Computed properties of Si8GeCSn6 (Amm2)

This crystal was modelled from Si4GeSn3 (Pmm2; itself made from Si by substitution) by replacing 50% of the Ge by C in an ordered pattern.

Structure relaxed by PBE in the program VASP. Relaxed separately: the machine-learned potential PET-MAD-S 1.6.

Computing times, on virtual CPUs of a shared server
Method | k-points | One run
PBE (VASP) | 5×5×4 | 3.1 min on 6 CPUs
SCAN (VASP) | 5×5×4 | 7.2 min on 8 CPUs
PET-MAD-S 1.6 | n/a | under 1 s on 1 CPU
One run is the wall time to compute the 16-atom cell from scratch, at fixed geometry with those k-points, plus any analysis of its bands, orbitals and charges, which differs between methods.

The density of states is a broadened average over interpolated bands, and can be 20% or more from the value at the Fermi level itself. The formation energy's elemental references include diamond-cubic C.

data_Si8GeCSn6
_symmetry_space_group_name_H-M 'Amm2'
_symmetry_Int_Tables_number 38
_cell_length_a 8.104
_cell_length_b 8.252
_cell_length_c 11.541
_cell_angle_alpha 90
_cell_angle_beta 90
_cell_angle_gamma 90
loop_
_atom_site_label
_atom_site_fract_x
_atom_site_fract_y
_atom_site_fract_z
Si1 0 0.2947 0.4794
Si2 0.2313 0.2448 0.1107
Si3 0.5 0.2512 0.0212
C1 0 0 0.8865
Ge1 0 0 0.4034
Sn1 0.2299 0 0.2455
Sn2 0.2079 0 0.7499
Sn3 0.5 0 0.8855
Sn4 0.5 0 0.3899

Property | Method and value
Formation energy (eV/atom) | PBE gives 0.266, PET-MAD-S 1.6 gives 0.273
Volume per atom (Å³) | PBE gives 24.12, PET-MAD-S 1.6 gives 23.58
Bulk modulus (GPa) | PET-MAD-S 1.6 gives 69
Density of states within 0.4 eV of E_F (states/eV per atom) | PBE gives 0.16

It has no band gap in PBE, and the states at the Fermi level are mainly Sn p and Si p.

At 0 K, PET-MAD-S 1.6 finds no imaginary vibration at the zone centre. In PBE it is unstable against its elements.